Relaxed structures: Sr2IrGe

In Sr2IrGe, every Ir atom was replaced by Co, Cu or Pt. Each began in the structure of Sr2IrGe, and the atoms and the lattice relaxed within its symmetry.

Sr2IrGe (R3m), relaxed in PBEsol (our DFT code):
{"group": "R3m", "cell": {"a": 4.276, "c": 24.355}, "sites": [["Ge", "3a", 0, 0, 0.2495], ["Ir", "3a", 0, 0, 0.5829], ["Sr", "3a", 0, 0, 0.8334], ["Sr", "3a", 0, 0, 0.999]]}

Sr2IrGe (R3m), relaxed in optB88-vdW (VASP):
{"group": "R3m", "cell": {"a": 4.337, "c": 24.165}, "sites": [["Ge", "3a", 0, 0, 0.2495], ["Ir", "3a", 0, 0, 0.583], ["Sr", "3a", 0, 0, 0.0007], ["Sr", "3a", 0, 0, 0.8317]]}

Sr2IrGe (R3m), relaxed in TM (VASP):
{"group": "R3m", "cell": {"a": 4.273, "c": 24.345}, "sites": [["Ge", "3a", 0, 0, 0.7508], ["Ir", "3a", 0, 0, 0.4169], ["Sr", "3a", 0, 0, 0.1681], ["Sr", "3a", 0, 0, 0.9994]]}

Sr2IrGe (R3m), relaxed in HSE06 (our DFT code):
{"group": "R3m", "cell": {"a": 4.31, "c": 24.917}, "sites": [["Ge", "3a", 0, 0, 0.2495], ["Ir", "3a", 0, 0, 0.5829], ["Sr", "3a", 0, 0, 0.8352], ["Sr", "3a", 0, 0, 0.9971]]}

Sr2IrGe (R3m), relaxed in LDA (SIESTA):
{"group": "R3m", "cell": {"a": 4.251, "c": 23.332}, "sites": [["Ge", "3a", 0, 0, 0.7505], ["Ir", "3a", 0, 0, 0.4171], ["Sr", "3a", 0, 0, 0.1689], ["Sr", "3a", 0, 0, 0.9988]]}

Sr2CoGe (R3m), relaxed in HSE06 (our DFT code):
{"group": "R3m", "cell": {"a": 4.175, "c": 24.805}, "sites": [["Co", "3a", 0, 0, 0.5843], ["Ge", "3a", 0, 0, 0.2495], ["Sr", "3a", 0, 0, 0.8338], ["Sr", "3a", 0, 0, 0.9972]]}

Sr2CuGe (R3m), spin-polarized, relaxed in PBEsol (our DFT code):
{"group": "R3m", "cell": {"a": 4.283, "c": 23.953}, "sites": [["Cu", "3a", 0, 0, 0.417], ["Ge", "3a", 0, 0, 0.7507], ["Sr", "3a", 0, 0, 0.0001], ["Sr", "3a", 0, 0, 0.1674]]}

Sr2PtGe (R3m), relaxed in PBEsol (our DFT code):
{"group": "R3m", "cell": {"a": 4.366, "c": 23.941}, "sites": [["Ge", "3a", 0, 0, 0.2494], ["Pt", "3a", 0, 0, 0.583], ["Sr", "3a", 0, 0, 0.8343], ["Sr", "3a", 0, 0, 0.998]]}

Sr2PtGe (R3m), relaxed in optB88-vdW (VASP):
{"group": "R3m", "cell": {"a": 4.438, "c": 23.668}, "sites": [["Ge", "3a", 0, 0, 0.7508], ["Pt", "3a", 0, 0, 0.4167], ["Sr", "3a", 0, 0, 0.0003], ["Sr", "3a", 0, 0, 0.1674]]}

Sr2PtGe (R3m), relaxed in HSE06 (our DFT code):
{"group": "R3m", "cell": {"a": 4.422, "c": 24.575}, "sites": [["Ge", "3a", 0, 0, 0.7506], ["Pt", "3a", 0, 0, 0.4169], ["Sr", "3a", 0, 0, 0.0042], ["Sr", "3a", 0, 0, 0.1634]]}

Sr2PtGe (R3m), relaxed in LDA (SIESTA):
{"group": "R3m", "cell": {"a": 4.34, "c": 22.842}, "sites": [["Ge", "3a", 0, 0, 0.7515], ["Pt", "3a", 0, 0, 0.4161], ["Sr", "3a", 0, 0, 0.1683], ["Sr", "3a", 0, 0, 0.9994]]}

Sr2CoGe (R3m), held on the lattice of Sr2IrGe, relaxed in r2SCAN (our DFT code):
{"group": "R3m", "cell": {"a": 4.293, "c": 24.909}, "sites": [["Co", "3a", 0, 0, 0.5829], ["Ge", "3a", 0, 0, 0.2495], ["Sr", "3a", 0, 0, 0.8352], ["Sr", "3a", 0, 0, 0.9972]]}

Sr2CoGe (R3m), held on the lattice of Sr2IrGe, relaxed in PBEsol (our DFT code):
{"group": "R3m", "cell": {"a": 4.276, "c": 24.356}, "sites": [["Co", "3a", 0, 0, 0.5829], ["Ge", "3a", 0, 0, 0.2495], ["Sr", "3a", 0, 0, 0.8354], ["Sr", "3a", 0, 0, 0.997]]}

Sr2CoGe (R3m), held on the lattice of Sr2IrGe, relaxed in HSE06 (our DFT code):
{"group": "R3m", "cell": {"a": 4.31, "c": 24.919}, "sites": [["Co", "3a", 0, 0, 0.583], ["Ge", "3a", 0, 0, 0.2495], ["Sr", "3a", 0, 0, 0.8372], ["Sr", "3a", 0, 0, 0.9951]]}
